Crystal record: ZnScGaSe3Te (P1)

This crystal was modelled from ZnAl2Se3Te (P1) by replacing 50% of the Al by Ga in an ordered pattern, then replacing Al by Sc.

Structure relaxed by r2SCAN in our DFT code. Also run on that structure: the hybrid HSE06 (VASP). Relaxed separately: PBEsol (our DFT code) and PBEsol+U (VASP; U = 7.5 eV on Zn d).

Computing times, on virtual CPUs of a shared AMD EPYC server
Method | k-points | One run
r2SCAN (our DFT code) | 5×5×5 | 2.5 min on 1 CPU
PBEsol (our DFT code) | 5×5×5 | 1.8 min on 1 CPU
PBEsol+U (VASP) | 5×5×5 | not given
HSE12 (our DFT code) | 3×3×3 | 95 s on 1 CPU
HSE06 (VASP) | 3×3×3 | not given
One run is the wall time to compute the 7-atom cell from scratch, at fixed geometry with those k-points, plus any analysis of its bands, orbitals and charges, which differs between methods.

Spin-orbit coupling is left out of the properties listed below, though the crystal holds Te.

The crystal is triclinic (P1). Its primitive cell in POSCAR format:
ZnScGaSe3Te
1.0
6.0451 0.0412 0.0376
-0.087 5.9069 -0.0459
-2.8866 -2.9035 5.5367
Ga Sc Zn Se Te
1 1 1 3 1
Direct
0.229 0.743 0.4901
0.4861 0.5318 0.0152
0.9976 0.9973 0.9956
0.1014 0.627 0.7318
0.3497 0.3767 0.2551
0.8898 0.8843 0.2571
0.6171 0.1198 0.7207

Sc has 3 Se at 2.58 to 2.59 and 1 Te at 2.81 Å; Zn has 3 Se at 2.47 and 1 Te at 2.64 Å; Ga has 3 Se at 2.42 to 2.43 and 1 Te at 2.61 Å.

Property | r2SCAN | HSE06 | PBEsol | PBEsol+U
Band gap (eV) | 1.90 | 2.51 | 1.52 | 1.51
Formation energy (eV/atom) | −0.976 | n/a | −0.771 | n/a
Volume per atom (Å³) | 28.22 | n/a | 27.08 | 26.90
Mean static permittivity | 10.1 | n/a | 11.5 | n/a
Bulk modulus (GPa) | n/a | n/a | 29 | n/a
Harmonic-mean electron mass (m_e) | 0.728 | n/a | 0.657 | n/a

In r2SCAN the gap is indirect; the valence edge is mainly Te p and Se p; the conduction edge is mainly Sc d and Ga s.

At 0 K, r2SCAN finds no imaginary vibration at the zone centre.